Relaxed structures: CaV2O5

In CaV2O5, one V atom in 8 was replaced by Cr, Fe or In. All runs used one cell of 32 atoms, in which the atoms and the lattice relaxed.

Cr substituting for V in CaV2O5 (Pmmn), 1 in 8, spin-polarized, not the ground state, relaxed in r2SCAN:
32
Lattice="-3.5384 -0.0349 -4.9544 3.5384 -0.0349 -4.9544 0 -11.3944 -0.0787" pbc="T T T"
O -0.016 -5.76 -7.747
O -0.004 -9.44 -7.296
O 1.769 -11.412 -7.241
O 0.039 -2.059 -7.243
O -1.769 -0.063 -7.152
V 0.027 -4.019 -6.964
V -0.003 -7.497 -6.942
Ca -0.013 -11.428 -5.716
O 0.054 -4.333 -5.35
O -0.01 -7.174 -5.326
O -1.769 -9.955 -4.716
O 1.769 -10.002 -4.685
O 1.769 -1.468 -4.607
O -1.769 -1.4 -4.594
Ca 1.769 -5.754 -4.288
Ca -1.769 -5.724 -4.285
V -1.769 -9.659 -3.093
V 1.769 -9.67 -3.072
V 1.769 -1.745 -2.988
Cr -1.769 -1.737 -2.942
O 0.016 -5.725 -2.792
O -1.769 -3.753 -2.827
O -1.769 -7.711 -2.716
O 1.769 -7.727 -2.739
O 1.769 -3.688 -2.672
O 0.004 -9.406 -2.342
O -0.039 -2.024 -2.289
V 0.003 -7.462 -1.988
V -0.027 -3.985 -2.01
Ca 0.013 -11.393 -0.762
O 0.01 -7.14 -0.372
O -0.054 -4.298 -0.396

Cr substituting for V in CaV2O5 (Pmmn), 1 in 8, spin-polarized, not the ground state, relaxed in PBEsol:
32
Lattice="-3.551 -0.0326 -4.8954 3.551 -0.0326 -4.8954 0 -11.3107 -0.0731" pbc="T T T"
O -0.003 -5.713 -7.657
O -0.009 -9.355 -7.251
O -0.019 -2.051 -7.211
O 1.775 -11.322 -7.117
O -1.775 -0.05 -7.119
V -0.001 -7.431 -6.856
V 0.014 -3.979 -6.879
Ca -0.034 -0.088 -5.545
O 0.03 -4.291 -5.26
O -0.009 -7.118 -5.234
O -1.775 -9.887 -4.656
O 1.775 -9.915 -4.641
O 1.775 -1.452 -4.6
O -1.775 -1.345 -4.579
Ca -1.775 -5.676 -4.234
Ca 1.775 -5.695 -4.238
V -1.775 -9.603 -3.028
V 1.775 -9.597 -3.027
V 1.775 -1.736 -2.967
Cr -1.775 -1.731 -2.888
O 0.003 -5.68 -2.762
O 1.775 -7.663 -2.662
O -1.775 -3.699 -2.714
O -1.775 -7.662 -2.636
O 1.775 -3.687 -2.648
O 0.009 -9.322 -2.356
O 0.019 -2.019 -2.315
V 0.001 -7.398 -1.961
V -0.014 -3.946 -1.983
Ca 0.034 -0.055 -0.65
O -0.03 -4.258 -0.364
O 0.009 -7.086 -0.339

Fe substituting for V in CaV2O5 (Pmmn), 1 in 8, spin-polarized, not the ground state, relaxed in r2SCAN:
32
Lattice="-3.5658 -0.0063 -4.9482 3.5658 -0.0063 -4.9482 0 -11.3248 -0.014" pbc="T T T"
O -0.015 -5.681 -7.675
O -0.024 -9.347 -7.268
O -0.058 -2.004 -7.256
O -1.783 -0.013 -7.286
O 1.783 -11.299 -7.157
V -0.004 -7.41 -6.873
V 0.012 -3.942 -6.881
Ca -0.023 -0.063 -5.652
O -0.015 -7.103 -5.256
O 0.014 -4.254 -5.266
O -1.783 -1.334 -4.817
O -1.783 -9.863 -4.656
O 1.783 -9.891 -4.638
O 1.783 -1.46 -4.554
Ca 1.783 -5.667 -4.221
Ca -1.783 -5.646 -4.194
Fe -1.783 -1.691 -3.083
V -1.783 -9.599 -3.029
V 1.783 -9.583 -3.028
V 1.783 -1.726 -2.933
O 1.783 -7.66 -2.672
O 0.015 -5.675 -2.727
O -1.783 -3.708 -2.661
O -1.783 -7.66 -2.617
O 1.783 -3.674 -2.649
O 0.024 -9.341 -2.319
O 0.058 -1.998 -2.308
V 0.004 -7.403 -1.925
V -0.012 -3.935 -1.933
Ca 0.023 -0.057 -0.704
O 0.015 -7.097 -0.307
O -0.014 -4.248 -0.317

Fe substituting for V in CaV2O5 (Pmmn), 1 in 8, spin-polarized, not the ground state, relaxed in PBEsol:
32
Lattice="-3.5442 -0.0081 -4.8948 3.5442 -0.0081 -4.8948 0 -11.3463 -0.0179" pbc="T T T"
O -0.026 -5.69 -7.585
O -1.772 -11.334 -7.196
O -0.005 -9.331 -7.218
O -0.032 -2.03 -7.153
O 1.772 -11.285 -7.108
V -0.007 -7.412 -6.815
V 0.011 -3.946 -6.831
Ca -0.026 -0.097 -5.584
O -0.014 -7.093 -5.194
O 0.008 -4.278 -5.22
O -1.772 -1.347 -4.775
O -1.772 -9.894 -4.591
O 1.772 -9.923 -4.615
O 1.772 -1.437 -4.522
Ca -1.772 -5.668 -4.154
Ca 1.772 -5.681 -4.191
V -1.772 -9.621 -2.966
V 1.772 -9.614 -3.002
Fe -1.772 -1.702 -3.045
V 1.772 -1.738 -2.899
O 0.026 -5.682 -2.691
O -1.772 -7.657 -2.586
O 1.772 -7.668 -2.625
O -1.772 -3.777 -2.607
O 1.772 -3.714 -2.628
O 0.005 -9.323 -2.323
O 0.032 -2.022 -2.258
V 0.007 -7.404 -1.92
V -0.011 -3.937 -1.936
Ca 0.026 -0.089 -0.689
O 0.014 -7.085 -0.299
O -0.008 -4.27 -0.325

In substituting for V in CaV2O5 (Pmmn), 1 in 8, spin-polarized, not the ground state, relaxed in r2SCAN:
32
Lattice="-3.595 0.0487 -4.9792 3.595 0.0487 -4.9792 0 -11.3617 0.11" pbc="T T T"
O -0.034 -5.625 -7.63
O -1.797 -11.252 -7.279
O -0.07 -1.969 -7.26
O -0.028 -9.272 -7.247
O 1.797 -11.203 -7.101
V -0.01 -7.349 -6.821
V -0.011 -3.897 -6.812
Ca -0.02 -11.296 -5.641
O -0.016 -7.06 -5.199
O -0.023 -4.2 -5.193
O -1.797 -1.244 -5.174
O 1.797 -9.865 -4.579
O -1.797 -9.823 -4.578
O 1.797 -1.475 -4.493
Ca -1.797 -5.664 -4.095
Ca 1.797 -5.636 -4.146
In -1.797 -1.745 -3.278
V 1.797 -9.568 -2.965
V -1.797 -9.574 -2.948
V 1.797 -1.711 -2.87
O 0.034 -5.674 -2.651
O 1.797 -7.65 -2.577
O 1.797 -3.686 -2.568
O -1.797 -7.641 -2.513
O -1.797 -3.783 -2.544
O 0.028 -9.321 -2.268
O 0.07 -2.018 -2.28
V 0.01 -7.398 -1.842
V 0.011 -3.946 -1.833
Ca 0.02 -11.345 -0.662
O 0.016 -7.109 -0.22
O 0.023 -4.248 -0.214

In substituting for V in CaV2O5 (Pmmn), 1 in 8, spin-polarized, not the ground state, relaxed in PBEsol:
32
Lattice="-3.5741 0.0527 -4.9602 3.5741 0.0527 -4.9602 0 -11.3566 0.1188" pbc="T T T"
O -0.048 -5.62 -7.615
O -1.787 -11.212 -7.203
O -0.018 -9.232 -7.241
O -0.048 -1.983 -7.192
O 1.787 -11.17 -7.062
V -0.006 -7.321 -6.806
V -0.007 -3.898 -6.796
Ca -0.014 0.047 -5.715
O -0.008 -7.038 -5.178
O -0.024 -4.207 -5.175
O -1.787 -1.238 -5.155
O -1.787 -9.823 -4.553
O 1.787 -9.876 -4.541
O 1.787 -1.428 -4.473
Ca 1.787 -5.623 -4.154
Ca -1.787 -5.656 -4.094
In -1.787 -1.739 -3.259
V -1.787 -9.565 -2.926
V 1.787 -9.581 -2.921
V 1.787 -1.725 -2.851
O 0.048 -5.673 -2.655
O 1.787 -3.687 -2.557
O 1.787 -7.657 -2.524
O -1.787 -7.627 -2.502
O -1.787 -3.807 -2.537
O 0.018 -9.284 -2.281
O 0.048 -2.035 -2.231
V 0.006 -7.374 -1.846
V 0.007 -3.95 -1.836
Ca 0.014 -0.005 -0.754
O 0.008 -7.091 -0.218
O 0.024 -4.26 -0.215
